BaSrAs4F16 (C2/m)

This crystal was modelled from BaAs2F8 (C2/m) by replacing 50% of the Ba by Sr in an ordered pattern.

r2SCAN+D3(BJ): meta-GGA DFT (VASP), gave the structure
HSE06+D3(BJ): hybrid DFT (VASP), at the r2SCAN+D3(BJ) geometry
rev-vdW-DF2: plane-wave DFT (VASP), relaxed for itself

Computing times, on virtual CPUs of a shared Intel Xeon server
Method | k-points | One run
r2SCAN+D3(BJ) (VASP) | 4×4×4 | not given
r2SCAN+D3(BJ) (GPAW) | 4×4×4 | 21 min on 8 CPUs
rev-vdW-DF2 (VASP) | 4×4×4 | not given
TM (VASP) | 4×4×4 | not given
r2SCAN0 (VASP) | 2×2×2 | not given
HSE06+D3(BJ) (VASP) | 2×2×2 | not given
One run is the wall time to compute the 22-atom cell from scratch, at fixed geometry with those k-points, plus any analysis of its bands, orbitals and charges, which differs between methods.

The cell's proportions changed by 34% as it relaxed. A machine-learned potential finds that this structure, once disturbed, distorts and gains at least 34 meV per atom.

Band gap (eV): r2SCAN+D3(BJ) gives 5.35, HSE06+D3(BJ) gives 6.41, rev-vdW-DF2 gives 4.91
Formation energy (eV/atom): r2SCAN+D3(BJ) gives −2.753, rev-vdW-DF2 gives −2.644
Volume per atom (Å³): r2SCAN+D3(BJ) gives 15.16, rev-vdW-DF2 gives 15.47
Harmonic-mean hole mass (m_e): r2SCAN+D3(BJ) gives 4.67, rev-vdW-DF2 gives 4.81

In r2SCAN+D3(BJ) the gap is indirect; the valence edge is mainly F p and As s; the conduction edge is mainly As p and F p.

At 0 K, the machine-learned potential SevenNet-l3i5+D3(BJ) finds it unstable, with imaginary vibration at the zone centre (down to 87i cm⁻¹).

Monoclinic, C2/m (No. 12), with a = 15.811 Å, b = 5.307 Å, c = 10.615 Å, β = 131.5°
F 4i (0.1809, 0, 0.3129), 4i (0.3189, 0, 0.1657), 4i (0.6258, 0, 0.1320), 4i (0.1246, 0, 0.6114), 8j (0.4086, 0.254, 0.0862), 8j (0.0904, 0.253, 0.3912)
As 4i (0.1864, 0, 0.5065), 4i (0.6878, 0, 0.0288)
Sr 2a (0, 0, 0)
Ba 2d (0, 1/2, 1/2)